NiAg2Cu2Ir2 (Cm)

NiAg2Cu2Ir2 was built from NiAg2Cu4 (Cm; itself made from Cu by substitution) by replacing 50% of the Cu by Ir in an ordered pattern.

Method
Our DFT code relaxed the cell in r2SCAN, with our DFT code's soft PAW datasets, plane waves to 500 eV, Gaussian smearing of 0.1 eV. That geometry also served for LDA (VASP). A copy was also relaxed with the hybrid HSE06 (our DFT code) and the machine-learned potential MACE-MPA-0.

Computing times, on virtual CPUs of a shared AMD EPYC server
Method | k-points | One run
r2SCAN (our DFT code) | 12×12×7 | 3.2 min on 2 CPUs
r2SCAN (VASP) | 12×12×7 | not given
LDA (VASP) | 12×12×7 | not given
MS-PBEl (VASP) | 12×12×7 | not given
r2SCAN (our DFT code, second run) | 12×12×7 | 2 min on 2 CPUs
HSE06 (our DFT code) | 10×10×6 | 3.9 min on 12 CPUs
MACE-MPA-0 | n/a | under 1 s on 1 CPU
One run is the wall time to compute the 7-atom cell from scratch, at fixed geometry with those k-points, plus any analysis of its bands, orbitals and charges, which differs between methods.

The properties listed below are for a state with no moment on Ni. HSE06 tends to make a metal's bands too wide and its moments too large, so a GGA is often nearer to measurement. The density of states is a broadened average over interpolated bands, and can be 20% or more from the value at the Fermi level itself.

Structure
The crystal is monoclinic (Cm). Its primitive cell in POSCAR format:
NiAg2Cu2Ir2
1.0
4.1363 -1.9615 -0.1623
4.1363 1.9615 -0.1623
-1.054 0 5.9823
Ni Ir Cu Ag
1 2 2 2
Direct
0.8545 0.8545 0.5778
0.9972 0.9972 0.9996
0.1422 0.1422 0.4259
0.2893 0.2893 0.8565
0.4294 0.4294 0.2804
0.5675 0.5675 0.7067
0.7198 0.7198 0.1532

Stability
At 0 K, MACE-MPA-0 finds no imaginary vibration in a supercell of 56 atoms. In r2SCAN it is unstable against its elements.

Properties
Property | Method and value
Formation energy (eV/atom) | r2SCAN gives 0.358, HSE06 gives 0.413, MACE-MPA-0 gives 0.336
Volume per atom (Å³) | r2SCAN gives 13.77, HSE06 gives 13.94, MACE-MPA-0 gives 14.25
Bulk modulus (GPa) | MACE-MPA-0 gives 163
Density of states within 0.4 eV of E_F (states/eV per atom) | r2SCAN gives 1.07, HSE06 gives 0.59, LDA gives 1.16

It has no band gap in r2SCAN, and the states at the Fermi level are mainly Ir d and Ni d. It has none in HSE06 either.